Mg2Hg3Se5 (Imm2)

Mg2Hg3Se5 was built from Mg2Zn3Te5 (Imm2; itself made from ZnTe by substitution) by replacing Zn by Hg, then replacing Te by Se.

Method
The geometry is from PBEsol (VASP, 520 eV cutoff) under symmetry constraints. Single-point runs followed with G0W0@PBE (VASP). Values from the machine-learned potential SevenNet-l3i5 follow a separate relaxation.

Computing times, on virtual CPUs of a shared server
Method | k-points | One run
PBEsol (VASP) | 5×5×5 | 4.4 min on 1 CPU
LAK (VASP) | 5×5×5 | 3.9 min on 6 CPUs
PBEsol0 (VASP) | 3×3×3 | 5.3 min on 8 CPUs
G0W0@PBE (VASP) | 2×2×2 | 17 min on 16 CPUs
SevenNet-l3i5 | n/a | under 1 s on 1 CPU
One run is the wall time to compute the 10-atom cell from scratch, at fixed geometry with those k-points, plus any analysis of its bands, orbitals and charges, which differs between methods.

The G0W0@PBE gap is rough, as its k-mesh is coarse. Spin-orbit coupling is left out of the properties listed below, though the crystal holds Hg.

Structure
The crystal is orthorhombic (Imm2). Its primitive cell in POSCAR format:
Mg2Hg3Se5
1.0
4.3192 0 0
0 0 5.9918
-2.1596 -10.7441 2.9959
Mg Hg Se
2 3 5
Direct
0.5992 0.9028 0.1983
0.4008 0.1011 0.8017
0 0.5006 0
0.199 0.3007 0.398
0.801 0.6986 0.602
0.5 0.7604 0
0.0995 0.1362 0.1991
0.6976 0.5596 0.3952
0.3024 0.9548 0.6048
0.9005 0.3353 0.8009

Properties
Property | Method and value
Band gap (eV) | PBEsol gives 0.22, G0W0@PBE gives 0.88
Formation energy (eV/atom) | PBEsol gives −0.592, SevenNet-l3i5 gives −0.598
Volume per atom (Å³) | PBEsol gives 27.81, SevenNet-l3i5 gives 29.43
Bulk modulus (GPa) | SevenNet-l3i5 gives 42
Shear modulus (GPa) | SevenNet-l3i5 gives 14

The PBEsol gap is so narrow that the bands may be crossed or inverted. The hybrid PBEsol0 in the program VASP disagrees on the band gap, giving 1.70 eV. Local-orbital RPBE in the program SIESTA disagrees on the formation energy, giving −0.770 eV/atom.

Stability
At 0 K, local-orbital RPBE in the program SIESTA finds no imaginary vibration at the zone centre.